Relaxed structures: Sc3InGa2Al4N10

In Sc3InGa2Al4N10, every N atom was replaced by P, As or Sb. Each began in the structure of Sc3InGa2Al4N10, and the atoms and the lattice relaxed within its symmetry.

Sc3InGa2Al4N10 (C2), relaxed in PBEsol (VASP):
{"group": "C2", "cell": {"a": 4.582, "b": 23.193, "c": 4.582, "beta": 90.05}, "sites": [["Al", "2a", 0, 0.4075, 0], ["Al", "2a", 0, 0.5917, 0], ["Al", "2b", 0, 0.0917, 0.5], ["Al", "2b", 0, 0.9075, 0.5], ["Ga", "2a", 0, 0.9996, 0], ["Ga", "2b", 0, 0.4996, 0.5], ["In", "2b", 0, 0.6937, 0.5], ["N", "4c", 0.2428, 0.1358, 0.7573], ["N", "4c", 0.243, 0.252, 0.243], ["N", "4c", 0.2498, 0.8628, 0.2502], ["N", "4c", 0.2499, 0.5477, 0.7499], ["N", "4c", 0.25, 0.9518, 0.75], ["Sc", "2a", 0, 0.1946, 0], ["Sc", "2a", 0, 0.807, 0], ["Sc", "2b", 0, 0.307, 0.5]]}

Sc3InGa2Al4P10 (C2), relaxed in PBEsol (VASP):
{"group": "C2", "cell": {"a": 5.554, "b": 28.846, "c": 5.555, "beta": 90.06}, "sites": [["Al", "2a", 0, 0.4072, 0], ["Al", "2a", 0, 0.593, 0], ["Al", "2b", 0, 0.0929, 0.5], ["Al", "2b", 0, 0.9068, 0.5], ["Ga", "2a", 0, 0, 0], ["Ga", "2b", 0, 0.5001, 0.5], ["In", "2b", 0, 0.6917, 0.5], ["P", "4c", 0.2408, 0.1393, 0.7591], ["P", "4c", 0.2452, 0.7501, 0.7452], ["P", "4c", 0.2493, 0.3605, 0.7506], ["P", "4c", 0.2497, 0.9538, 0.7497], ["P", "4c", 0.2499, 0.0466, 0.2497], ["Sc", "2a", 0, 0.1981, 0], ["Sc", "2a", 0, 0.8049, 0], ["Sc", "2b", 0, 0.3049, 0.5]]}

Sc3InGa2Al4P10 (C2), relaxed in r2SCAN (VASP):
{"group": "C2", "cell": {"a": 5.584, "b": 28.893, "c": 5.583, "beta": 90.08}, "sites": [["Al", "2a", 0, 0.4074, 0], ["Al", "2a", 0, 0.5928, 0], ["Al", "2b", 0, 0.0927, 0.5], ["Al", "2b", 0, 0.9072, 0.5], ["Ga", "2a", 0, 0, 0], ["Ga", "2b", 0, 0.5002, 0.5], ["In", "2b", 0, 0.6921, 0.5], ["P", "4c", 0.2439, 0.1387, 0.7561], ["P", "4c", 0.2468, 0.75, 0.7468], ["P", "4c", 0.2494, 0.3612, 0.7506], ["P", "4c", 0.2497, 0.0467, 0.2496], ["P", "4c", 0.2499, 0.9538, 0.7496], ["Sc", "2a", 0, 0.1968, 0], ["Sc", "2a", 0, 0.8051, 0], ["Sc", "2b", 0, 0.3051, 0.5]]}

Sc3InGa2Al4As10 (C2), relaxed in PBEsol (VASP):
{"group": "C2", "cell": {"a": 5.759, "b": 29.855, "c": 5.759, "beta": 90.02}, "sites": [["Al", "2a", 0, 0.4064, 0], ["Al", "2a", 0, 0.5936, 0], ["Al", "2b", 0, 0.0936, 0.5], ["Al", "2b", 0, 0.906, 0.5], ["As", "4c", 0.2381, 0.1402, 0.7618], ["As", "4c", 0.2449, 0.7504, 0.745], ["As", "4c", 0.2491, 0.3594, 0.7507], ["As", "4c", 0.2496, 0.9533, 0.7497], ["As", "4c", 0.2499, 0.5469, 0.7501], ["Ga", "2a", 0, 0, 0], ["Ga", "2b", 0, 0.5, 0.5], ["In", "2b", 0, 0.6917, 0.5], ["Sc", "2a", 0, 0.1993, 0], ["Sc", "2a", 0, 0.8044, 0], ["Sc", "2b", 0, 0.3044, 0.5]]}

Sc3InGa2Al4As10 (C2), relaxed in r2SCAN (VASP):
{"group": "C2", "cell": {"a": 5.783, "b": 29.863, "c": 5.784, "beta": 90.06}, "sites": [["Al", "2a", 0, 0.4067, 0], ["Al", "2a", 0, 0.5934, 0], ["Al", "2b", 0, 0.0933, 0.5], ["Al", "2b", 0, 0.9064, 0.5], ["As", "4c", 0.2419, 0.1396, 0.758], ["As", "4c", 0.2471, 0.7502, 0.7471], ["As", "4c", 0.2493, 0.3601, 0.7507], ["As", "4c", 0.2498, 0.047, 0.2496], ["As", "4c", 0.2498, 0.9533, 0.7497], ["Ga", "2a", 0, 0, 0], ["Ga", "2b", 0, 0.5001, 0.5], ["In", "2b", 0, 0.6924, 0.5], ["Sc", "2a", 0, 0.1977, 0], ["Sc", "2a", 0, 0.8046, 0], ["Sc", "2b", 0, 0.3047, 0.5]]}

Sc3InGa2Al4Sb10 (C2), relaxed in PBEsol (VASP):
{"group": "C2", "cell": {"a": 6.218, "b": 32.323, "c": 6.219, "beta": 90.06}, "sites": [["Al", "2a", 0, 0.406, 0], ["Al", "2a", 0, 0.5935, 0], ["Al", "2b", 0, 0.0941, 0.5], ["Al", "2b", 0, 0.9061, 0.5], ["Ga", "2a", 0, 0.9997, 0], ["Ga", "2b", 0, 0.5001, 0.5], ["In", "2b", 0, 0.3094, 0.5], ["Sb", "4c", 0.2358, 0.859, 0.2361], ["Sb", "4c", 0.2396, 0.2502, 0.26], ["Sb", "4c", 0.2486, 0.6411, 0.249], ["Sb", "4c", 0.249, 0.0464, 0.2503], ["Sb", "4c", 0.2493, 0.4532, 0.2502], ["Sc", "2a", 0, 0.1961, 0], ["Sc", "2a", 0, 0.7992, 0], ["Sc", "2b", 0, 0.6962, 0.5]]}

Sc3InGa2Al4Sb10 (C2), relaxed in r2SCAN (VASP):
{"group": "C2", "cell": {"a": 6.263, "b": 32.421, "c": 6.264, "beta": 90.02}, "sites": [["Al", "2a", 0, 0.4068, 0], ["Al", "2a", 0, 0.5937, 0], ["Al", "2b", 0, 0.0937, 0.5], ["Al", "2b", 0, 0.9063, 0.5], ["Ga", "2a", 0, 0.0002, 0], ["Ga", "2b", 0, 0.5001, 0.5], ["In", "2b", 0, 0.6919, 0.5], ["Sb", "4c", 0.2413, 0.1405, 0.7585], ["Sb", "4c", 0.2437, 0.7496, 0.7438], ["Sb", "4c", 0.2489, 0.3595, 0.751], ["Sb", "4c", 0.2495, 0.9537, 0.7497], ["Sb", "4c", 0.2499, 0.5468, 0.7502], ["Sc", "2a", 0, 0.1987, 0], ["Sc", "2a", 0, 0.8041, 0], ["Sc", "2b", 0, 0.3041, 0.5]]}
